Relaxed structures: RuCo2Al3

In RuCo2Al3, every Ru atom was replaced by Mo, Ag or W. Each began in the structure of RuCo2Al3, and the atoms and the lattice relaxed within its symmetry.

RuCo2Al3 (P4/mmm), relaxed in LDA (GPAW):
{"group": "P4/mmm", "cell": {"a": 2.862, "c": 8.564}, "sites": [["Al", "1d", 0.5, 0.5, 0.5], ["Al", "2h", 0.5, 0.5, 0.1753], ["Co", "2g", 0, 0, 0.3401], ["Ru", "1a", 0, 0, 0]]}

RuCo2Al3 (P4/mmm), relaxed in LAK (VASP):
{"group": "P4/mmm", "cell": {"a": 2.915, "c": 8.696}, "sites": [["Al", "1d", 0.5, 0.5, 0.5], ["Al", "2h", 0.5, 0.5, 0.1727], ["Co", "2g", 0, 0, 0.34], ["Ru", "1a", 0, 0, 0]]}

RuCo2Al3 (P4/mmm), relaxed in MS-PBEl (VASP):
{"group": "P4/mmm", "cell": {"a": 2.899, "c": 8.646}, "sites": [["Al", "1d", 0.5, 0.5, 0.5], ["Al", "2h", 0.5, 0.5, 0.1728], ["Co", "2g", 0, 0, 0.3399], ["Ru", "1a", 0, 0, 0]]}

MoCo2Al3 (P4/mmm), relaxed in LDA (GPAW):
{"group": "P4/mmm", "cell": {"a": 2.77, "c": 9.521}, "sites": [["Al", "1d", 0.5, 0.5, 0.5], ["Al", "2h", 0.5, 0.5, 0.2027], ["Co", "2g", 0, 0, 0.3485], ["Mo", "1a", 0, 0, 0]]}

MoCo2Al3 (P4/mmm), relaxed in MS-PBEl (VASP):
{"group": "P4/mmm", "cell": {"a": 2.808, "c": 9.614}, "sites": [["Al", "1d", 0.5, 0.5, 0.5], ["Al", "2h", 0.5, 0.5, 0.2024], ["Co", "2g", 0, 0, 0.3486], ["Mo", "1a", 0, 0, 0]]}

AgCo2Al3 (P4/mmm), relaxed in r2SCAN (VASP):
{"group": "P4/mmm", "cell": {"a": 2.811, "c": 9.782}, "sites": [["Ag", "1a", 0, 0, 0], ["Al", "1d", 0.5, 0.5, 0.5], ["Al", "2h", 0.5, 0.5, 0.2083], ["Co", "2g", 0, 0, 0.3511]]}

AgCo2Al3 (P4/mmm), relaxed in LDA (GPAW):
{"group": "P4/mmm", "cell": {"a": 2.793, "c": 9.602}, "sites": [["Ag", "1a", 0, 0, 0], ["Al", "1d", 0.5, 0.5, 0.5], ["Al", "2h", 0.5, 0.5, 0.206], ["Co", "2g", 0, 0, 0.3496]]}

AgCo2Al3 (P4/mmm), relaxed in LAK (VASP):
{"group": "P4/mmm", "cell": {"a": 2.818, "c": 10.173}, "sites": [["Ag", "1a", 0, 0, 0], ["Al", "1d", 0.5, 0.5, 0.5], ["Al", "2h", 0.5, 0.5, 0.2137], ["Co", "2g", 0, 0, 0.355]]}

AgCo2Al3 (P4/mmm), relaxed in MS-PBEl (VASP):
{"group": "P4/mmm", "cell": {"a": 2.818, "c": 9.782}, "sites": [["Ag", "1a", 0, 0, 0], ["Al", "1d", 0.5, 0.5, 0.5], ["Al", "2h", 0.5, 0.5, 0.2055], ["Co", "2g", 0, 0, 0.3504]]}

WCo2Al3 (P4/mmm), relaxed in MS-PBEl (VASP):
{"group": "P4/mmm", "cell": {"a": 2.76, "c": 9.987}, "sites": [["Al", "1d", 0.5, 0.5, 0.5], ["Al", "2h", 0.5, 0.5, 0.2045], ["Co", "2g", 0, 0, 0.3515], ["W", "1a", 0, 0, 0]]}
